Crystal record: Hf2TiCoSi4 (Pm)

This crystal was built from Hf2TiPdSi4 (Pm; itself made from TiSi by substitution) by replacing Pd by Co.

GPAW relaxed the cell in PBE, with GPAW's PBE PAW data sets, plane waves to 650 eV, Gaussian smearing of 0.1 eV. A copy was also relaxed with the machine-learned potential PET-OMat-S.

Computing times, on virtual CPUs of a shared server
Method | k-points | One run
PBE (GPAW) | 7×10×5 | 3.8 min on 8 CPUs
PET-OMat-S | n/a | under 1 s on 1 CPU
One run is the wall time to compute the 8-atom cell from scratch, at fixed geometry with those k-points, plus any analysis of its bands, orbitals and charges, which differs between methods.

An atom moved by 1.0 Å as the cell relaxed, so its bonds may not be those that it was built with. The density of states is a broadened average over interpolated bands, and can be 20% or more from the value at the Fermi level itself. The properties listed below are for a state with no moment on Co.

data_Hf2TiCoSi4
_symmetry_space_group_name_H-M 'Pm'
_symmetry_Int_Tables_number 6
_cell_length_a 5.097
_cell_length_b 3.714
_cell_length_c 6.759
_cell_angle_alpha 90
_cell_angle_beta 100.16
_cell_angle_gamma 90
loop_
_atom_site_label
_atom_site_fract_x
_atom_site_fract_y
_atom_site_fract_z
Si1 0.8144 0.5 0.4442
Si2 0.1265 0 0.5232
Si3 0.397 0 0.0148
Si4 0.7747 0.5 0.0151
Ti1 0.1732 0.5 0.7881
Co1 0.7765 0 0.2443
Hf1 0.2907 0.5 0.2828
Hf2 0.647 0 0.6875

At 0 K, PET-OMat-S finds no imaginary vibration in a supercell of 64 atoms.

Property | Method and value
Formation energy (eV/atom) | PBE gives −0.564, PET-OMat-S gives −0.568
Volume per atom (Å³) | PBE gives 15.74, PET-OMat-S gives 15.63
Bulk modulus (GPa) | PET-OMat-S gives 144
Density of states at E_F (states/eV per atom) | PBE gives 0.50

It has no band gap in PBE, and the states at the Fermi level are mainly Hf d, Ti d and Co d.